Relaxed structures: Zr4Co7Ge6

In Zr4Co7Ge6, one Ge atom in 12 was replaced by Fe, Ni or Pb. All runs used one cell of 34 atoms, in which the atoms and the lattice relaxed.

Fe substituting for Ge in Zr4Co7Ge6 (Im-3m), 1 in 12, spin-polarized, relaxed in r2SCAN:
{"group": "P4mm", "cell": {"a": 7.896, "c": 7.826}, "sites": [["Co", "1a", 0, 0, 0.9994], ["Co", "1b", 0.5, 0.5, 0.5031], ["Co", "2c", 0, 0.5, 0.2466], ["Co", "2c", 0, 0.5, 0.7495], ["Co", "4e", 0, 0.2533, 0.5083], ["Co", "4f", 0.2489, 0.5, 0.001], ["Fe", "1a", 0, 0, 0.6814], ["Ge", "1a", 0, 0, 0.3321], ["Ge", "1b", 0.5, 0.5, 0.1897], ["Ge", "1b", 0.5, 0.5, 0.8169], ["Ge", "4e", 0, 0.3107, 0.9954], ["Ge", "4f", 0.1868, 0.5, 0.496], ["Zr", "4d", 0.246, 0.246, 0.2486], ["Zr", "4d", 0.2527, 0.2527, 0.747]]}

Fe substituting for Ge in Zr4Co7Ge6 (Im-3m), 1 in 12, spin-polarized, relaxed in PBEsol:
{"group": "P4mm", "cell": {"a": 7.753, "c": 7.801}, "sites": [["Co", "1a", 0, 0, 0.0176], ["Co", "1b", 0.5, 0.5, 0.4963], ["Co", "2c", 0, 0.5, 0.2481], ["Co", "2c", 0, 0.5, 0.7496], ["Co", "4e", 0, 0.2468, 0.5033], ["Co", "4f", 0.2488, 0.5, 0.9988], ["Fe", "1a", 0, 0, 0.7061], ["Ge", "1a", 0, 0, 0.3304], ["Ge", "1b", 0.5, 0.5, 0.1787], ["Ge", "1b", 0.5, 0.5, 0.8161], ["Ge", "4e", 0, 0.3167, 0.9974], ["Ge", "4f", 0.1812, 0.5, 0.4976], ["Zr", "4d", 0.2469, 0.2469, 0.744], ["Zr", "4d", 0.2489, 0.2489, 0.2487]]}

Fe substituting for Ge in Zr4Co7Ge6 (Im-3m), 1 in 12, spin-polarized, relaxed in r2SCAN+rVV10:
{"group": "P4mm", "cell": {"a": 7.872, "c": 7.802}, "sites": [["Co", "1a", 0, 0, 0.9993], ["Co", "1b", 0.5, 0.5, 0.5029], ["Co", "2c", 0, 0.5, 0.2467], ["Co", "2c", 0, 0.5, 0.7494], ["Co", "4e", 0, 0.2532, 0.5082], ["Co", "4f", 0.2489, 0.5, 0.001], ["Fe", "1a", 0, 0, 0.6818], ["Ge", "1a", 0, 0, 0.3316], ["Ge", "1b", 0.5, 0.5, 0.1898], ["Ge", "1b", 0.5, 0.5, 0.8165], ["Ge", "4e", 0, 0.3105, 0.9955], ["Ge", "4f", 0.1871, 0.5, 0.4961], ["Zr", "4d", 0.2461, 0.2461, 0.2487], ["Zr", "4d", 0.2524, 0.2524, 0.747]]}

Ni substituting for Ge in Zr4Co7Ge6 (Im-3m), 1 in 12, relaxed in r2SCAN:
{"group": "P4mm", "cell": {"a": 7.777, "c": 7.872}, "sites": [["Co", "1a", 0, 0, 0.0248], ["Co", "1b", 0.5, 0.5, 0.493], ["Co", "2c", 0, 0.5, 0.2497], ["Co", "2c", 0, 0.5, 0.7505], ["Co", "4e", 0, 0.2486, 0.499], ["Co", "4f", 0.2494, 0.5, 0.9975], ["Ge", "1a", 0, 0, 0.3304], ["Ge", "1b", 0.5, 0.5, 0.1748], ["Ge", "1b", 0.5, 0.5, 0.8139], ["Ge", "4e", 0, 0.3183, 0.0012], ["Ge", "4f", 0.1815, 0.5, 0.5004], ["Ni", "1a", 0, 0, 0.6886], ["Zr", "4d", 0.2397, 0.2397, 0.7463], ["Zr", "4d", 0.2505, 0.2505, 0.2491]]}

Ni substituting for Ge in Zr4Co7Ge6 (Im-3m), 1 in 12, relaxed in PBEsol:
{"group": "P4mm", "cell": {"a": 7.735, "c": 7.827}, "sites": [["Co", "1a", 0, 0, 0.0244], ["Co", "1b", 0.5, 0.5, 0.4931], ["Co", "2c", 0, 0.5, 0.2496], ["Co", "2c", 0, 0.5, 0.7506], ["Co", "4e", 0, 0.2477, 0.4996], ["Co", "4f", 0.2493, 0.5, 0.9975], ["Ge", "1a", 0, 0, 0.3286], ["Ge", "1b", 0.5, 0.5, 0.1762], ["Ge", "1b", 0.5, 0.5, 0.8127], ["Ge", "4e", 0, 0.3169, 0.0006], ["Ge", "4f", 0.1824, 0.5, 0.5001], ["Ni", "1a", 0, 0, 0.694], ["Zr", "4d", 0.2406, 0.2406, 0.7458], ["Zr", "4d", 0.2503, 0.2503, 0.249]]}

Ni substituting for Ge in Zr4Co7Ge6 (Im-3m), 1 in 12, relaxed in r2SCAN+rVV10:
{"group": "P4mm", "cell": {"a": 7.755, "c": 7.848}, "sites": [["Co", "1a", 0, 0, 0.0244], ["Co", "1b", 0.5, 0.5, 0.4932], ["Co", "2c", 0, 0.5, 0.2497], ["Co", "2c", 0, 0.5, 0.7505], ["Co", "4e", 0, 0.2485, 0.4991], ["Co", "4f", 0.2494, 0.5, 0.9975], ["Ge", "1a", 0, 0, 0.3299], ["Ge", "1b", 0.5, 0.5, 0.1752], ["Ge", "1b", 0.5, 0.5, 0.8135], ["Ge", "4e", 0, 0.3179, 0.0011], ["Ge", "4f", 0.1818, 0.5, 0.5004], ["Ni", "1a", 0, 0, 0.6897], ["Zr", "4d", 0.2399, 0.2399, 0.7463], ["Zr", "4d", 0.2505, 0.2505, 0.249]]}

Ni substituting for Ge in Zr4Co7Ge6 (Im-3m), 1 in 12, relaxed in HSE06:
{"group": "P4mm", "cell": {"a": 7.744, "c": 7.839}, "sites": [["Co", "1a", 0, 0, 0.0285], ["Co", "1b", 0.5, 0.5, 0.4937], ["Co", "2c", 0, 0.5, 0.2499], ["Co", "2c", 0, 0.5, 0.7498], ["Co", "4e", 0, 0.2496, 0.4999], ["Co", "4f", 0.2493, 0.5, 0.9978], ["Ge", "1a", 0, 0, 0.3328], ["Ge", "1b", 0.5, 0.5, 0.1747], ["Ge", "1b", 0.5, 0.5, 0.8145], ["Ge", "4e", 0, 0.3185, 0.0012], ["Ge", "4f", 0.182, 0.5, 0.5002], ["Ni", "1a", 0, 0, 0.6859], ["Zr", "4d", 0.2386, 0.2386, 0.7456], ["Zr", "4d", 0.2505, 0.2505, 0.2481]]}

Pb substituting for Ge in Zr4Co7Ge6 (Im-3m), 1 in 12, relaxed in r2SCAN:
{"group": "P4mm", "cell": {"a": 7.876, "c": 7.885}, "sites": [["Co", "1a", 0, 0, 0.0343], ["Co", "1b", 0.5, 0.5, 0.5122], ["Co", "2c", 0, 0.5, 0.2463], ["Co", "2c", 0, 0.5, 0.7484], ["Co", "4e", 0, 0.2566, 0.4964], ["Co", "4f", 0.2495, 0.5, 0.0028], ["Ge", "1a", 0, 0, 0.3322], ["Ge", "1b", 0.5, 0.5, 0.1863], ["Ge", "1b", 0.5, 0.5, 0.8328], ["Ge", "4e", 0, 0.3203, 0.9958], ["Ge", "4f", 0.1795, 0.5, 0.4932], ["Pb", "1a", 0, 0, 0.7056], ["Zr", "4d", 0.2448, 0.2448, 0.2451], ["Zr", "4d", 0.2633, 0.2633, 0.7435]]}

Pb substituting for Ge in Zr4Co7Ge6 (Im-3m), 1 in 12, relaxed in PBEsol:
{"group": "P4mm", "cell": {"a": 7.83, "c": 7.845}, "sites": [["Co", "1a", 0, 0, 0.0352], ["Co", "1b", 0.5, 0.5, 0.5128], ["Co", "2c", 0, 0.5, 0.246], ["Co", "2c", 0, 0.5, 0.748], ["Co", "4e", 0, 0.2566, 0.4968], ["Co", "4f", 0.2495, 0.5, 0.0032], ["Ge", "1a", 0, 0, 0.3327], ["Ge", "1b", 0.5, 0.5, 0.1884], ["Ge", "1b", 0.5, 0.5, 0.8324], ["Ge", "4e", 0, 0.3188, 0.9952], ["Ge", "4f", 0.181, 0.5, 0.4926], ["Pb", "1a", 0, 0, 0.7071], ["Zr", "4d", 0.2445, 0.2445, 0.2448], ["Zr", "4d", 0.2635, 0.2635, 0.7432]]}

Pb substituting for Ge in Zr4Co7Ge6 (Im-3m), 1 in 12, relaxed in r2SCAN+rVV10:
{"group": "P4mm", "cell": {"a": 7.852, "c": 7.862}, "sites": [["Co", "1a", 0, 0, 0.034], ["Co", "1b", 0.5, 0.5, 0.5117], ["Co", "2c", 0, 0.5, 0.2463], ["Co", "2c", 0, 0.5, 0.7483], ["Co", "4e", 0, 0.2565, 0.4965], ["Co", "4f", 0.2495, 0.5, 0.0028], ["Ge", "1a", 0, 0, 0.3319], ["Ge", "1b", 0.5, 0.5, 0.1866], ["Ge", "1b", 0.5, 0.5, 0.8323], ["Ge", "4e", 0, 0.3199, 0.9958], ["Ge", "4f", 0.18, 0.5, 0.4932], ["Pb", "1a", 0, 0, 0.7056], ["Zr", "4d", 0.2449, 0.2449, 0.2452], ["Zr", "4d", 0.2631, 0.2631, 0.7437]]}

Pb substituting for Ge in Zr4Co7Ge6 (Im-3m), 1 in 12, relaxed in HSE06:
{"group": "P4mm", "cell": {"a": 7.849, "c": 7.829}, "sites": [["Co", "1a", 0, 0, 0.0329], ["Co", "1b", 0.5, 0.5, 0.5124], ["Co", "2c", 0, 0.5, 0.2464], ["Co", "2c", 0, 0.5, 0.7478], ["Co", "4e", 0, 0.2577, 0.4967], ["Co", "4f", 0.2497, 0.5, 0.0034], ["Ge", "1a", 0, 0, 0.3329], ["Ge", "1b", 0.5, 0.5, 0.188], ["Ge", "1b", 0.5, 0.5, 0.8327], ["Ge", "4e", 0, 0.3206, 0.9953], ["Ge", "4f", 0.1796, 0.5, 0.4929], ["Pb", "1a", 0, 0, 0.7049], ["Zr", "4d", 0.244, 0.244, 0.2451], ["Zr", "4d", 0.2636, 0.2636, 0.7436]]}
